Relaxed structures: NbMoSSe3

One point defect at a time was put into NbMoSSe3: S vacancy; Se vacancy (site 1 of 3); Nb vacancy. The perfect cell has 24 atoms. Its lattice was held, and the atoms relaxed.

A neutral S vacancy in NbMoSSe3 (P3m1), 24-atom cell, relaxed in PBE+D3(BJ) (GPAW):
{"group": "P3m1", "cell": {"a": 6.622, "c": 12.449}, "sites": [["Mo", "1c", "2/3", "1/3", 0.7555], ["Mo", "3d", 0.167, 0.3339, 0.7581], ["Nb", "1a", 0, 0, 0.2474], ["Nb", "3d", 0.5008, 0.0016, 0.2478], ["S", "3d", 0.5016, 0.0032, 0.876], ["Se", "1a", 0, 0, 0.6284], ["Se", "1c", "2/3", "1/3", 0.1082], ["Se", "1c", "2/3", "1/3", 0.3865], ["Se", "3d", 0.0062, 0.5031, 0.6222], ["Se", "3d", 0.1666, 0.3332, 0.3855], ["Se", "3d", 0.1669, 0.3337, 0.1094]]}

A neutral Se vacancy (site 1 of 3) in NbMoSSe3 (P3m1), 24-atom cell, relaxed in PBE+D3(BJ) (GPAW):
{"group": "P3m1", "cell": {"a": 6.622, "c": 12.449}, "sites": [["Mo", "1b", "1/3", "2/3", 0.758], ["Mo", "3d", 0.3334, 0.1667, 0.7577], ["Nb", "1c", "2/3", "1/3", 0.2452], ["Nb", "3d", 0.153, 0.3061, 0.2446], ["S", "1c", "2/3", "1/3", 0.8775], ["S", "3d", 0.1669, 0.3338, 0.8779], ["Se", "1b", "1/3", "2/3", 0.1288], ["Se", "1c", "2/3", "1/3", 0.623], ["Se", "3d", 0.167, 0.334, 0.623], ["Se", "3d", 0.3327, 0.1664, 0.1038], ["Se", "3d", 0.3353, 0.1676, 0.3869]]}

A neutral Nb vacancy in NbMoSSe3 (P3m1), 24-atom cell, relaxed in PBE+D3(BJ) (GPAW):
{"group": "P3m1", "cell": {"a": 6.622, "c": 12.449}, "sites": [["Mo", "1c", "2/3", "1/3", 0.7576], ["Mo", "3d", 0.1668, 0.3337, 0.7579], ["Nb", "3d", 0.0105, 0.5052, 0.2472], ["S", "1a", 0, 0, 0.8772], ["S", "3d", 0.5003, 0.0006, 0.8776], ["Se", "1a", 0, 0, 0.6233], ["Se", "1c", "2/3", "1/3", 0.113], ["Se", "1c", "2/3", "1/3", 0.3818], ["Se", "3d", 0.1659, 0.3317, 0.3848], ["Se", "3d", 0.1667, 0.3334, 0.1095], ["Se", "3d", 0.5, 0.0001, 0.6228]]}
